Relaxed structures: Ta

Films of Ta with (111) faces were cut to different thicknesses. Each has the bulk's composition, and bare surfaces. The in-plane lattice was held at the bulk's, and all atoms relaxed.

The (111) surface of Ta (Im-3m), 4.8 Å film, relaxed in PBE:
5
Lattice="4.6937 0 0 -2.3469 4.0649 0 0 0 16.8324" pbc="T T F"
Ta 0 2.71 6.733
Ta 2.347 1.355 7.552
Ta 0 0 8.416
Ta 0 2.71 9.281
Ta 2.347 1.355 10.099

The (111) surface of Ta (Im-3m), 10.5 Å film, relaxed in PBE:
11
Lattice="4.6937 0 0 -2.3469 4.0649 0 0 0 22.581" pbc="T T F"
Ta 0 2.71 6.806
Ta 2.347 1.355 7.529
Ta 0 0 8.319
Ta 0 2.71 9.44
Ta 2.347 1.355 10.319
Ta 0 0 11.291
Ta 0 2.71 12.262
Ta 2.347 1.355 13.141
Ta 0 0 14.262
Ta 0 2.71 15.052
Ta 2.347 1.355 15.775

The (111) surface of Ta (Im-3m), 16.3 Å film, relaxed in PBE:
17
Lattice="4.6937 0 0 -2.3469 4.0649 0 0 0 28.3297" pbc="T T F"
Ta 0 2.71 6.808
Ta 2.347 1.355 7.533
Ta 0 0 8.315
Ta 0 2.71 9.435
Ta 2.347 1.355 10.321
Ta 0 0 11.266
Ta 0 2.71 12.27
Ta 2.347 1.355 13.171
Ta 0 0 14.165
Ta 0 2.71 15.159
Ta 2.347 1.355 16.059
Ta 0 0 17.064
Ta 0 2.71 18.009
Ta 2.347 1.355 18.894
Ta 0 0 20.015
Ta 0 2.71 20.796
Ta 2.347 1.355 21.522

The (111) surface of Ta (Im-3m), 22.0 Å film, relaxed in PBE:
23
Lattice="4.6937 0 0 -2.3469 4.0649 0 0 0 34.0783" pbc="T T F"
Ta 0 2.71 6.804
Ta 2.347 1.355 7.536
Ta 0 0 8.318
Ta 0 2.71 9.434
Ta 2.347 1.355 10.323
Ta 0 0 11.26
Ta 0 2.71 12.271
Ta 2.347 1.355 13.184
Ta 0 0 14.16
Ta 0 2.71 15.141
Ta 2.347 1.355 16.07
Ta 0 0 17.039
Ta 0 2.71 18.008
Ta 2.347 1.355 18.938
Ta 0 0 19.919
Ta 0 2.71 20.894
Ta 2.347 1.355 21.807
Ta 0 0 22.818
Ta 0 2.71 23.755
Ta 2.347 1.355 24.644
Ta 0 0 25.761
Ta 0 2.71 26.542
Ta 2.347 1.355 27.274
